Computed properties of Li2CuSbS4 (I-4)

This crystal was built from Cu3SbS4 (I-42m) by replacing 66.7% of the Cu by Li in an ordered pattern.

The geometry is from r2SCAN (our DFT code, 500 eV cutoff) under symmetry constraints. Single-point runs followed with the hybrid HSE06 (VASP). Values from PBEsol (our DFT code) follow a separate relaxation.

Computing times, on virtual CPUs of a shared AMD EPYC server
Method | k-points | One run
r2SCAN (our DFT code) | 9×9×9 | 2.8 min on 1 CPU
PBEsol (our DFT code) | 9×9×9 | 1.7 min on 1 CPU
HSE06 (VASP) | 8×8×8 | not given
RPA@r2SCAN (VASP) | n/a | not given
One run is the wall time to compute the 8-atom cell from scratch, at fixed geometry with those k-points, plus any analysis of its bands, orbitals and charges, which differs between methods. HSE06 (VASP) takes its exact exchange from every second k-point along each axis. The RPA's time for a cell covers about twenty starts of its program, on the primitive cell and several k-meshes, which count as one run.

Spin-orbit coupling is left out of the properties listed below, though the crystal holds Sb. The formation energy's elemental references include the S8 molecule.

Tetragonal, I-4 (No. 82), with a = 5.593 Å, c = 10.699 Å
S 8g (0.233, 0.252, 0.3696)
Li 2a (0, 0, 0), 2d (1/2, 0, 1/4)
Cu 2c (0, 1/2, 1/4)
Sb 2b (0, 0, 1/2)

Li has 4 S at 2.42 to 2.47 Å; Cu has 4 S at 2.29 Å; Sb has 4 S at 2.38 Å.

At 0 K, r2SCAN finds no imaginary vibration at the zone centre. The RPA's numerical error is about 5 meV per atom in a crystal with a clear gap and 15 in one without, or at times three times that, so it doesn't resolve smaller differences. In RPA@r2SCAN (VASP), at the r2SCAN geometry, this crystal's formation energy from the elements is −0.843 eV/atom, and its energy of mixing from Cu3SbS4 and Li3SbS4 in the I-42m structure is 2.7 meV/atom.

Property | Method and value
Band gap (eV) | r2SCAN gives 1.24, HSE06 gives 2.12, PBEsol gives 0.89
Formation energy (eV/atom) | r2SCAN gives −0.782, PBEsol gives −0.657
Volume per atom (Å³) | r2SCAN gives 20.92, PBEsol gives 20.50
Bulk modulus (GPa) | PBEsol gives 41
Harmonic-mean electron mass (m_e) | r2SCAN gives 0.395, PBEsol gives 0.301
Harmonic-mean hole mass (m_e) | r2SCAN gives 0.81, PBEsol gives 0.66

In r2SCAN the gap is direct; the valence edge is mainly S p and Cu d; the conduction edge is mainly S p and Sb s.